Relaxed structures: Ba2Li2CS

Films of Ba2Li2CS with (11-20) faces were cut to different thicknesses. Each has the bulk's composition, and bare surfaces. Indices refer to the conventional cell of the ordered crystal (P-6m2). The in-plane lattice was held at the bulk's, and all atoms relaxed.

Ba2Li2CS (P-6m2), relaxed in PBEsol (GPAW):
{"group": "P-6m2", "cell": {"a": 4.158, "c": 8.57}, "sites": [["Ba", "2g", 0, 0, 0.2093], ["C", "1e", "2/3", "1/3", 0], ["Li", "1c", "1/3", "2/3", 0], ["Li", "1f", "2/3", "1/3", 0.5], ["S", "1d", "1/3", "2/3", 0.5]]}

The (11-20) surface of Ba2Li2CS (P-6m2), 4.1 Å film, relaxed in r2SCAN (VASP):
12
Lattice="8.7242 0 0 0 7.229 0 0 0 15.0688" pbc="T T F"
Li 4.362 7.096 6.205
Li 0 0.062 6.337
Ba 1.943 3.638 6.362
Ba 6.781 3.638 6.362
S 4.362 1.762 7.403
C 0 1.876 7.541
C 0 5.491 7.528
S 4.362 5.377 7.665
Ba 1.943 0.023 8.707
Ba 6.781 0.023 8.707
Li 0 3.676 8.731
Li 4.362 3.482 8.864

The (11-20) surface of Ba2Li2CS (P-6m2), 4.1 Å film, relaxed in PBEsol (GPAW):
12
Lattice="8.5711 0 0 0 7.2022 0 0 0 15.0688" pbc="T T F"
Li 4.286 7.045 6.163
Li 0 0.066 6.31
Ba 1.926 3.635 6.372
Ba 6.645 3.635 6.372
S 4.286 1.748 7.383
C 0 1.877 7.543
C 0 5.478 7.526
S 4.286 5.35 7.686
Ba 1.926 0.034 8.697
Ba 6.645 0.034 8.697
Li 0 3.667 8.759
Li 4.286 3.444 8.905

The (11-20) surface of Ba2Li2CS (P-6m2), 6.2 Å film, relaxed in r2SCAN (VASP):
18
Lattice="8.7242 0 0 0 7.229 0 0 0 17.1376" pbc="T T F"
Li 0 6.83 5.172
Ba 1.863 3.7 6.442
Ba 6.862 3.7 6.442
S 4.362 1.627 6.575
C 0 5.684 6.728
Li 4.362 6.627 6.697
Ba 1.663 0.325 8.569
Ba 7.061 0.325 8.569
C 0 2.68 8.569
Li 4.362 2.704 8.569
Li 0 4.818 8.569
S 4.362 5.1 8.569
C 0 5.684 10.41
Li 4.362 6.627 10.44
S 4.362 1.627 10.562
Ba 1.863 3.7 10.696
Ba 6.862 3.7 10.696
Li 0 6.83 11.965

The (11-20) surface of Ba2Li2CS (P-6m2), 6.2 Å film, relaxed in PBEsol (GPAW):
18
Lattice="8.5711 0 0 0 7.2022 0 0 0 17.1376" pbc="T T F"
Li 0 6.839 5.183
Ba 1.853 3.696 6.463
Ba 6.718 3.696 6.463
S 4.286 1.596 6.563
C 0 5.692 6.743
Li 4.286 6.555 6.666
Ba 1.655 0.331 8.569
Ba 6.916 0.331 8.569
C 0 2.689 8.569
Li 4.286 2.653 8.569
Li 0 4.828 8.569
S 4.286 5.043 8.569
C 0 5.692 10.395
Li 4.286 6.555 10.472
S 4.286 1.596 10.575
Ba 1.853 3.696 10.675
Ba 6.718 3.696 10.675
Li 0 6.839 11.955

The (11-20) surface of Ba2Li2CS (P-6m2), 8.3 Å film, relaxed in r2SCAN (VASP):
24
Lattice="8.7242 0 0 0 7.229 0 0 0 19.2064" pbc="T T F"
Li 0 6.591 5.009
Li 4.362 6.524 6.473
Ba 1.855 3.643 6.592
Ba 6.869 3.643 6.592
C 0 5.717 6.728
S 4.362 1.529 6.768
Ba 1.728 0.247 8.249
Ba 6.996 0.247 8.249
S 4.362 5.037 8.313
C 0 2.644 8.606
Li 0 4.9 8.719
Li 4.362 2.652 8.824
Li 4.362 6.266 10.383
Li 0 1.286 10.487
C 0 6.259 10.601
S 4.362 1.423 10.894
Ba 1.728 3.861 10.958
Ba 6.996 3.861 10.958
S 4.362 5.143 12.438
C 0 2.103 12.479
Ba 1.855 0.028 12.614
Ba 6.869 0.028 12.614
Li 4.362 2.909 12.733
Li 0 2.976 14.197

The (11-20) surface of Ba2Li2CS (P-6m2), 8.3 Å film, relaxed in PBEsol (GPAW):
24
Lattice="8.5711 0 0 0 7.2022 0 0 0 19.2064" pbc="T T F"
Li 0 6.599 5.042
Li 4.286 6.475 6.377
Ba 1.844 3.634 6.606
Ba 6.728 3.634 6.606
S 4.286 1.513 6.775
C 0 5.705 6.756
Ba 1.723 0.237 8.25
Ba 6.848 0.237 8.25
S 4.286 5.015 8.281
C 0 2.634 8.593
Li 0 4.89 8.741
Li 4.286 2.64 8.849
Li 4.286 6.241 10.358
Li 0 1.289 10.465
C 0 6.236 10.613
S 4.286 1.414 10.926
Ba 1.723 3.838 10.956
Ba 6.848 3.838 10.956
S 4.286 5.114 12.432
C 0 2.104 12.45
Ba 1.844 0.033 12.6
Ba 6.728 0.033 12.6
Li 4.286 2.874 12.829
Li 0 2.998 14.164
